Relaxed structures: InGa3Al2As6

Shear strain was applied to InGa3Al2As6 between [001] and [010]. The strain is the decrease of the right angle between them, in hundredths of a radian. Indices refer to the conventional cell of the ordered crystal (C2). Only the atoms relaxed in the strained cells.

InGa3Al2As6 (C2), relaxed in PBE (GPAW):
{"group": "C2", "cell": {"a": 13.001, "b": 5.818, "c": 8.242, "beta": 108.35}, "sites": [["Al", "4c", 0.1672, 0.167, 0.3305], ["As", "4c", 0.0002, 0.4038, 0.7599], ["As", "4c", 0.1666, 0.915, 0.0839], ["As", "4c", 0.1749, 0.9317, 0.5872], ["Ga", "2a", 0, 0.6645, 0], ["Ga", "4c", 0.1684, 0.1662, 0.8381], ["In", "2b", 0, 0.6683, 0.5]]}

InGa3Al2As6 (C2), +1.8% shear strain between [001] and [010], relaxed in PBE (GPAW):
12
Lattice="-2.0727 -2.9273 -6.1702 -2.0203 2.8904 -6.1702 8.2423 0.0742 0" pbc="T T T"
As 4.142 -0.457 -10.284
Ga -2.066 0.947 -10.261
As 0.031 -0.398 -10.182
As -0.065 -0.563 -6.167
As 4.217 -0.52 -6.173
In 2.071 0.998 -6.17
Ga 6.197 1.013 -6.17
Al 4.133 -1.898 -4.108
As 4.128 -0.36 -2.159
As 0.012 -0.495 -2.057
Al 2.043 0.988 -2.064
Ga 6.221 1.025 -2.078

InGa3Al2As6 (C2), +3.6% shear strain between [001] and [010], relaxed in PBE (GPAW):
12
Lattice="-2.0988 -2.9457 -6.1702 -1.9941 2.872 -6.1702 8.2423 0.1484 0" pbc="T T T"
As 4.144 -0.419 -10.284
Ga -2.063 0.927 -10.26
As 0.035 -0.399 -10.182
As -0.063 -0.566 -6.167
As 4.219 -0.48 -6.173
In 2.067 1.016 -6.17
Ga 6.199 1.07 -6.17
Al 4.11 -1.859 -4.109
As 4.133 -0.324 -2.158
As 0.014 -0.496 -2.057
Al 2.046 1.005 -2.065
Ga 6.224 1.083 -2.077

InGa3Al2As6 (C2), +5.4% shear strain between [001] and [010], relaxed in PBE (GPAW):
12
Lattice="-2.125 -2.9641 -6.1702 -1.9679 2.8536 -6.1702 8.2423 0.2225 0" pbc="T T T"
As 4.146 -0.382 -10.284
Ga -2.061 0.907 -10.259
As 0.04 -0.4 -10.182
As -0.062 -0.569 -6.167
As 4.221 -0.441 -6.172
In 2.063 1.034 -6.17
Ga 6.201 1.127 -6.17
Al 4.086 -1.819 -4.11
As 4.138 -0.287 -2.157
As 0.016 -0.496 -2.057
Al 2.049 1.023 -2.066
Ga 6.226 1.141 -2.076
